Relaxed structures: Sr3HfTi2O9

In Sr3HfTi2O9, every Ti atom was replaced by Mn, Zr or Sn. Each began in the structure of Sr3HfTi2O9, and the atoms and the lattice relaxed within its symmetry.

Sr3HfMn2O9 (P4/mmm), held on the lattice of Sr3HfTi2O9, spin-polarized, relaxed in PBE (VASP):
{"group": "P4/mmm", "cell": {"a": 4.025, "c": 11.977}, "sites": [["Hf", "1c", 0.5, 0.5, 0], ["Mn", "2h", 0.5, 0.5, 0.3382], ["O", "1d", 0.5, 0.5, 0.5], ["O", "2f", 0, 0.5, 0], ["O", "2h", 0.5, 0.5, 0.1795], ["O", "4i", 0, 0.5, 0.3381], ["Sr", "1b", 0, 0, 0.5], ["Sr", "2g", 0, 0, 0.1848]]}
